Relaxed structures: MgZn4O5

In MgZn4O5, every Zn atom was replaced by Cu, Cd or Sn. Each began in the structure of MgZn4O5, and the atoms and the lattice relaxed within its symmetry.

MgZn4O5 (R3m), relaxed in PBE+D3(BJ) (CP2K):
{"group": "R3m", "cell": {"a": 3.256, "c": 39.707}, "sites": [["Mg", "3a", 0, 0, 0.6009], ["O", "3a", 0, 0, 0.1498], ["O", "3a", 0, 0, 0.3498], ["O", "3a", 0, 0, 0.5504], ["O", "3a", 0, 0, 0.7497], ["O", "3a", 0, 0, 0.9498], ["Zn", "3a", 0, 0, 0.2], ["Zn", "3a", 0, 0, 0.3999], ["Zn", "3a", 0, 0, 0.7999], ["Zn", "3a", 0, 0, 0.9998]]}

MgCd4O5 (R3m), relaxed in PBE (Quantum ESPRESSO):
{"group": "R3m", "cell": {"a": 3.535, "c": 44.131}, "sites": [["Cd", "3a", 0, 0, 0.203], ["Cd", "3a", 0, 0, 0.3983], ["Cd", "3a", 0, 0, 0.8007], ["Cd", "3a", 0, 0, 0.9957], ["Mg", "3a", 0, 0, 0.5999], ["O", "3a", 0, 0, 0.153], ["O", "3a", 0, 0, 0.3482], ["O", "3a", 0, 0, 0.5554], ["O", "3a", 0, 0, 0.7506], ["O", "3a", 0, 0, 0.9453]]}

MgCd4O5 (R3m), relaxed in PBE+D3(BJ) (CP2K):
{"group": "R3m", "cell": {"a": 3.526, "c": 44.061}, "sites": [["Cd", "3a", 0, 0, 0.2028], ["Cd", "3a", 0, 0, 0.3984], ["Cd", "3a", 0, 0, 0.8007], ["Cd", "3a", 0, 0, 0.9959], ["Mg", "3a", 0, 0, 0.5999], ["O", "3a", 0, 0, 0.1529], ["O", "3a", 0, 0, 0.3484], ["O", "3a", 0, 0, 0.555], ["O", "3a", 0, 0, 0.7506], ["O", "3a", 0, 0, 0.9455]]}

MgSn4O5 (R3m), held on the lattice of MgZn4O5, relaxed in PBE (Quantum ESPRESSO):
{"group": "R3m", "cell": {"a": 3.271, "c": 39.949}, "sites": [["Mg", "3a", 0, 0, 0.3946], ["O", "3a", 0, 0, 0.0587], ["O", "3a", 0, 0, 0.2751], ["O", "3a", 0, 0, 0.47], ["O", "3a", 0, 0, 0.6442], ["O", "3a", 0, 0, 0.8395], ["Sn", "3a", 0, 0, 0.0017], ["Sn", "3a", 0, 0, 0.1962], ["Sn", "3a", 0, 0, 0.5874], ["Sn", "3a", 0, 0, 0.7828]]}

MgSn4O5 (R3m), held on the lattice of MgZn4O5, relaxed in PBE+D3(BJ) (CP2K):
{"group": "R3m", "cell": {"a": 3.256, "c": 39.711}, "sites": [["Mg", "3a", 0, 0, 0.6075], ["O", "3a", 0, 0, 0.1601], ["O", "3a", 0, 0, 0.3565], ["O", "3a", 0, 0, 0.5289], ["O", "3a", 0, 0, 0.7249], ["O", "3a", 0, 0, 0.9378], ["Sn", "3a", 0, 0, 0.2182], ["Sn", "3a", 0, 0, 0.4136], ["Sn", "3a", 0, 0, 0.8041], ["Sn", "3a", 0, 0, 0.9983]]}
